Crystal record: Sc4CoPt2Pd (R-3m)

Sc4CoPt2Pd was built from Sc4RhPt2Pd (R-3m) by replacing Rh by Co.

How was it computed?
We optimised the atoms and lattice with plane-wave r2SCAN in VASP, keeping the symmetry. For comparison we relaxed it with PBEsol (VASP) and the machine-learned potential MACE-MPA-0.

Computing times, on virtual CPUs of a shared Intel Xeon server
Method | k-points | One run
r2SCAN (VASP) | 10×10×10 | 3.9 min on 8 CPUs
PBEsol (VASP) | 10×10×10 | 1.8 min on 4 CPUs
mBEEF (VASP) | 10×10×10 | 3 min on 12 CPUs
MACE-MPA-0 | n/a | under 1 s on 1 CPU
One run is the wall time to compute the 8-atom cell from scratch, at fixed geometry with those k-points, plus any analysis of its bands, orbitals and charges, which differs between methods.

The properties listed below are for a state with no moment on Co. The density of states is a broadened average over interpolated bands, and can be 20% or more from the value at the Fermi level itself.

Where are the atoms?
The crystal is trigonal (R-3m). Its primitive cell in JSON:
{"lattice_angstrom": [[2.2975, 3.9794, 0.0], [-2.2975, 3.9794, 0.0], [0.0, -2.6529, 7.5021]], "species": ["Sc", "Sc", "Sc", "Sc", "Co", "Pd", "Pt", "Pt"], "fractional": [[0.122, 0.122, 0.3659], [0.878, 0.878, 0.6341], [0.3726, 0.3726, 0.1177], [0.6274, 0.6274, 0.8823], [0.0, 0.0, 0.0], [0.5, 0.5, 0.5], [0.2508, 0.2508, 0.7523], [0.7492, 0.7492, 0.2477]]}

What does the calculation predict?
Method | Formation energy (eV/atom) | Volume per atom (Å³) | Bulk modulus (GPa) | Density of states at E_F (states/eV per atom)
r2SCAN | −0.966 | 17.15 | n/a | 0.57
PBEsol | −0.925 | 16.70 | n/a | 0.62
MACE-MPA-0 | −0.945 | 17.23 | 122 | n/a

It has no band gap in r2SCAN.

What is known of its stability?
At 0 K, MACE-MPA-0 finds no imaginary vibration in a supercell of 64 atoms.